Crystal record: W2MoGe3Si3 (I4mm)

The starting structure is that of WSi2 (I4/mmm), with 1/2 of the Si replaced by Ge and 1/3 of the W replaced by Mo in one ordered arrangement.

Structure relaxed by r2SCAN in the program VASP. Relaxed separately: PBEsol (VASP), the machine-learned potential PET-MAD-S 1.6 and revTPSS (VASP).

Computing times, on virtual CPUs of a shared Intel Xeon server
Method | k-points | One run
r2SCAN (VASP) | 9×9×9 | 3.3 min on 4 CPUs
PBEsol (VASP) | 9×9×9 | 3.4 min on 2 CPUs
revTPSS (VASP) | 9×9×9 | 3.1 min on 4 CPUs
PET-MAD-S 1.6 | n/a | under 1 s on 1 CPU
One run is the wall time to compute the 9-atom cell from scratch, at fixed geometry with those k-points, plus any analysis of its bands, orbitals and charges, which differs between methods.

The density of states is a broadened average over interpolated bands, and can be 20% or more from the value at the Fermi level itself.

The crystal is tetragonal (I4mm). Its primitive cell in extended XYZ format, in Å:
9
Lattice="-3.2666 0 0 0 -3.2666 0 -1.6333 1.6333 12.0042" pbc="T T T"
Si -3.267 0 5.376
Si -1.633 -1.633 6.68
Si -1.633 -1.633 9.242
Ge -3.267 0 2.768
Ge -3.267 0 10.631
Ge -1.633 -1.633 1.295
Mo -1.633 -1.633 4.099
W -1.633 -1.633 11.96
W -3.267 0 7.97

Method | Formation energy (eV/atom) | Volume per atom (Å³) | Bulk modulus (GPa) | Density of states at E_F (states/eV per atom)
r2SCAN | −0.140 | 14.23 | n/a | 0.12
PBEsol | −0.284 | 14.12 | n/a | 0.18
PET-MAD-S 1.6 | −0.137 | 14.17 | 183 | n/a
revTPSS | −0.357 | 14.06 | n/a | 0.15

It has no band gap in r2SCAN, and the states at the Fermi level are mainly W d and Mo d.

At 0 K, PET-MAD-S 1.6 finds no imaginary vibration in a supercell of 36 atoms.